Relaxed structures: Pb2SeS3

The S and Se atoms of Pb2SeS3 were arranged in different patterns on the sites that they share. All patterns used one cell of 12 atoms with 8 of these sites, and the atoms and the lattice relaxed.

Pb2SeS3 (Fmm2), relaxed in HSE06 (VASP):
{"group": "Fmm2", "cell": {"a": 7.632, "b": 8.788, "c": 8.78}, "sites": [["Pb", "8b", 0.25, 0.25, 0.2549], ["S", "4a", 0, 0, 0.3696], ["S", "8c", 0, 0.1177, 0.9997], ["Se", "4a", 0, 0, 0.6212]]}

Pb2SeS3 (Fmm2), relaxed in PBEsol (VASP):
{"group": "Fmm2", "cell": {"a": 7.519, "b": 8.709, "c": 8.702}, "sites": [["Pb", "8b", 0.25, 0.25, 0.2547], ["S", "4a", 0, 0, 0.3665], ["S", "8c", 0, 0.1196, 0.0007], ["Se", "4a", 0, 0, 0.6226]]}

Pb2SeS3 (Pmc21), relaxed in PBEsol (VASP):
{"group": "Pmc2_1", "cell": {"a": 7.514, "b": 6.162, "c": 6.147}, "sites": [["Pb", "4c", 0.2555, 0.2568, 0.4966], ["S", "2a", 0, 0.3826, 0.1347], ["S", "2b", 0.5, 0.1284, 0.1189], ["S", "2b", 0.5, 0.3667, 0.8803], ["Se", "2a", 0, 0.1253, 0.8771]]}

Pb2SeS3 (Pma2), relaxed in PBEsol (VASP):
{"group": "Pma2", "cell": {"a": 7.52, "b": 6.161, "c": 6.149}, "sites": [["Pb", "2a", 0, 0, 0.4904], ["Pb", "2b", 0, 0.5, 0.0041], ["S", "2c", 0.25, 0.3798, 0.3822], ["S", "2c", 0.25, 0.6191, 0.6215], ["S", "2c", 0.25, 0.8653, 0.1312], ["Se", "2c", 0.25, 0.1214, 0.8749]]}

Pb2SeS3 (Pma2), relaxed in r2SCAN (VASP):
{"group": "Pma2", "cell": {"a": 7.62, "b": 6.243, "c": 6.228}, "sites": [["Pb", "2a", 0, 0, 0.4908], ["Pb", "2b", 0, 0.5, 0.0042], ["S", "2c", 0.25, 0.3814, 0.3837], ["S", "2c", 0.25, 0.6169, 0.6196], ["S", "2c", 0.25, 0.8684, 0.129], ["Se", "2c", 0.25, 0.1202, 0.8769]]}

Pb2SeS3 (Cmmm), relaxed in PBEsol (VASP):
{"group": "Cmmm", "cell": {"a": 8.705, "b": 8.707, "c": 7.527}, "sites": [["Pb", "8m", 0.25, 0.25, 0.2563], ["S", "4h", 0.1192, 0.5, 0.5], ["S", "4i", 0, 0.3799, 0], ["S", "4j", 0, 0.1192, 0.5], ["Se", "4g", 0.1359, 0, 0]]}

Pb2SeS3 (Cmmm), relaxed in r2SCAN (VASP):
{"group": "Cmmm", "cell": {"a": 8.82, "b": 8.825, "c": 7.621}, "sites": [["Pb", "8m", 0.25, 0.25, 0.2556], ["S", "4g", 0.1182, 0.5, 0], ["S", "4h", 0.1175, 0, 0.5], ["S", "4j", 0, 0.3826, 0.5], ["Se", "4i", 0, 0.1333, 0]]}
